Relaxed structures: Mo2Ag2Cu

A uniaxial stress strained Mo2Ag2Cu along [001]. Positive strain is tensile. The atoms and the rest of the lattice relaxed, so that the only stress is the imposed one.

Mo2Ag2Cu (I4mm), relaxed in HISS (our DFT code):
{"group": "I4mm", "cell": {"a": 2.649, "c": 21.606}, "sites": [["Ag", "2a", 0, 0, 0.1968], ["Ag", "2a", 0, 0, 0.4083], ["Cu", "2a", 0, 0, 0.0014], ["Mo", "2a", 0, 0, 0.5904], ["Mo", "2a", 0, 0, 0.803]]}

Mo2Ag2Cu (I4mm), relaxed in vdW-DF-cx (SIESTA):
{"group": "I4mm", "cell": {"a": 2.667, "c": 21.223}, "sites": [["Ag", "2a", 0, 0, 0.1969], ["Ag", "2a", 0, 0, 0.4082], ["Cu", "2a", 0, 0, 0.0015], ["Mo", "2a", 0, 0, 0.5905], ["Mo", "2a", 0, 0, 0.803]]}

Mo2Ag2Cu (I4mm), +0.8% uniaxial strain along [001], relaxed in r2SCAN (our DFT code):
{"group": "I4mm", "cell": {"a": 2.658, "c": 21.617}, "sites": [["Ag", "2a", 0, 0, 0.1967], ["Ag", "2a", 0, 0, 0.4086], ["Cu", "2a", 0, 0, 0.0015], ["Mo", "2a", 0, 0, 0.5901], ["Mo", "2a", 0, 0, 0.8031]]}

Mo2Ag2Cu (I4mm), +0.8% uniaxial strain along [001], relaxed in PBEsol (our DFT code):
{"group": "I4mm", "cell": {"a": 2.649, "c": 21.282}, "sites": [["Ag", "2a", 0, 0, 0.197], ["Ag", "2a", 0, 0, 0.408], ["Cu", "2a", 0, 0, 0.0014], ["Mo", "2a", 0, 0, 0.5906], ["Mo", "2a", 0, 0, 0.803]]}

Mo2Ag2Cu (I4mm), +0.8% uniaxial strain along [001], relaxed in HISS (our DFT code):
{"group": "I4mm", "cell": {"a": 2.643, "c": 21.78}, "sites": [["Ag", "2a", 0, 0, 0.1969], ["Ag", "2a", 0, 0, 0.4081], ["Cu", "2a", 0, 0, 0.0015], ["Mo", "2a", 0, 0, 0.5906], ["Mo", "2a", 0, 0, 0.8029]]}

Mo2Ag2Cu (I4mm), +0.8% uniaxial strain along [001], relaxed in vdW-DF-cx (SIESTA):
{"group": "I4mm", "cell": {"a": 2.66, "c": 21.395}, "sites": [["Ag", "2a", 0, 0, 0.1969], ["Ag", "2a", 0, 0, 0.408], ["Cu", "2a", 0, 0, 0.0015], ["Mo", "2a", 0, 0, 0.5907], ["Mo", "2a", 0, 0, 0.8029]]}

Mo2Ag2Cu (I4mm), +1.6% uniaxial strain along [001], relaxed in r2SCAN (our DFT code):
{"group": "I4mm", "cell": {"a": 2.651, "c": 21.788}, "sites": [["Ag", "2a", 0, 0, 0.1968], ["Ag", "2a", 0, 0, 0.4084], ["Cu", "2a", 0, 0, 0.0015], ["Mo", "2a", 0, 0, 0.5903], ["Mo", "2a", 0, 0, 0.8029]]}

Mo2Ag2Cu (I4mm), +1.6% uniaxial strain along [001], relaxed in PBEsol (our DFT code):
{"group": "I4mm", "cell": {"a": 2.642, "c": 21.451}, "sites": [["Ag", "2a", 0, 0, 0.197], ["Ag", "2a", 0, 0, 0.4078], ["Cu", "2a", 0, 0, 0.0015], ["Mo", "2a", 0, 0, 0.5909], ["Mo", "2a", 0, 0, 0.8028]]}

Mo2Ag2Cu (I4mm), +1.6% uniaxial strain along [001], relaxed in HISS (our DFT code):
{"group": "I4mm", "cell": {"a": 2.636, "c": 21.952}, "sites": [["Ag", "2a", 0, 0, 0.197], ["Ag", "2a", 0, 0, 0.4078], ["Cu", "2a", 0, 0, 0.0016], ["Mo", "2a", 0, 0, 0.591], ["Mo", "2a", 0, 0, 0.8027]]}

Mo2Ag2Cu (I4mm), +1.6% uniaxial strain along [001], relaxed in vdW-DF-cx (SIESTA):
{"group": "I4mm", "cell": {"a": 2.653, "c": 21.565}, "sites": [["Ag", "2a", 0, 0, 0.1969], ["Ag", "2a", 0, 0, 0.4079], ["Cu", "2a", 0, 0, 0.0016], ["Mo", "2a", 0, 0, 0.5909], ["Mo", "2a", 0, 0, 0.8027]]}

Mo2Ag2Cu (I4mm), +2.4% uniaxial strain along [001], relaxed in r2SCAN (our DFT code):
{"group": "I4mm", "cell": {"a": 2.645, "c": 21.96}, "sites": [["Ag", "2a", 0, 0, 0.1968], ["Ag", "2a", 0, 0, 0.4082], ["Cu", "2a", 0, 0, 0.0016], ["Mo", "2a", 0, 0, 0.5906], ["Mo", "2a", 0, 0, 0.8027]]}

Mo2Ag2Cu (I4mm), +2.4% uniaxial strain along [001], relaxed in PBEsol (our DFT code):
{"group": "I4mm", "cell": {"a": 2.635, "c": 21.62}, "sites": [["Ag", "2a", 0, 0, 0.1971], ["Ag", "2a", 0, 0, 0.4076], ["Cu", "2a", 0, 0, 0.0015], ["Mo", "2a", 0, 0, 0.5911], ["Mo", "2a", 0, 0, 0.8027]]}

Mo2Ag2Cu (I4mm), +2.4% uniaxial strain along [001], relaxed in HSE06 (our DFT code):
{"group": "I4mm", "cell": {"a": 2.633, "c": 22.107}, "sites": [["Ag", "2a", 0, 0, 0.1972], ["Ag", "2a", 0, 0, 0.407], ["Cu", "2a", 0, 0, 0.0016], ["Mo", "2a", 0, 0, 0.592], ["Mo", "2a", 0, 0, 0.8021]]}

Mo2Ag2Cu (I4mm), +2.4% uniaxial strain along [001], relaxed in HISS (our DFT code):
{"group": "I4mm", "cell": {"a": 2.624, "c": 22.125}, "sites": [["Ag", "2a", 0, 0, 0.1972], ["Ag", "2a", 0, 0, 0.4072], ["Cu", "2a", 0, 0, 0.0016], ["Mo", "2a", 0, 0, 0.5921], ["Mo", "2a", 0, 0, 0.802]]}

Mo2Ag2Cu (I4mm), +2.4% uniaxial strain along [001], relaxed in vdW-DF-cx (SIESTA):
{"group": "I4mm", "cell": {"a": 2.647, "c": 21.735}, "sites": [["Ag", "2a", 0, 0, 0.197], ["Ag", "2a", 0, 0, 0.4077], ["Cu", "2a", 0, 0, 0.0017], ["Mo", "2a", 0, 0, 0.5911], ["Mo", "2a", 0, 0, 0.8026]]}

Mo2Ag2Cu (I4mm), +2.4% uniaxial strain along [001], other dimensions held, relaxed in r2SCAN (our DFT code):
{"group": "I4mm", "cell": {"a": 2.665, "c": 21.96}, "sites": [["Ag", "2a", 0, 0, 0.1967], ["Ag", "2a", 0, 0, 0.4083], ["Cu", "2a", 0, 0, 0.0019], ["Mo", "2a", 0, 0, 0.5903], ["Mo", "2a", 0, 0, 0.8028]]}

Mo2Ag2Cu (I4mm), +2.4% uniaxial strain along [001], other dimensions held, relaxed in PBEsol (our DFT code):
{"group": "I4mm", "cell": {"a": 2.656, "c": 21.62}, "sites": [["Ag", "2a", 0, 0, 0.197], ["Ag", "2a", 0, 0, 0.4077], ["Cu", "2a", 0, 0, 0.0017], ["Mo", "2a", 0, 0, 0.5908], ["Mo", "2a", 0, 0, 0.8027]]}

Mo2Ag2Cu (I4mm), +2.4% uniaxial strain along [001], other dimensions held, relaxed in HISS (our DFT code):
{"group": "I4mm", "cell": {"a": 2.649, "c": 22.125}, "sites": [["Ag", "2a", 0, 0, 0.1969], ["Ag", "2a", 0, 0, 0.4076], ["Cu", "2a", 0, 0, 0.0019], ["Mo", "2a", 0, 0, 0.591], ["Mo", "2a", 0, 0, 0.8025]]}

Mo2Ag2Cu (I4mm), +2.4% uniaxial strain along [001], other dimensions held, relaxed in vdW-DF-cx (SIESTA):
{"group": "I4mm", "cell": {"a": 2.667, "c": 21.735}, "sites": [["Ag", "2a", 0, 0, 0.1969], ["Ag", "2a", 0, 0, 0.4077], ["Cu", "2a", 0, 0, 0.0019], ["Mo", "2a", 0, 0, 0.5908], ["Mo", "2a", 0, 0, 0.8027]]}
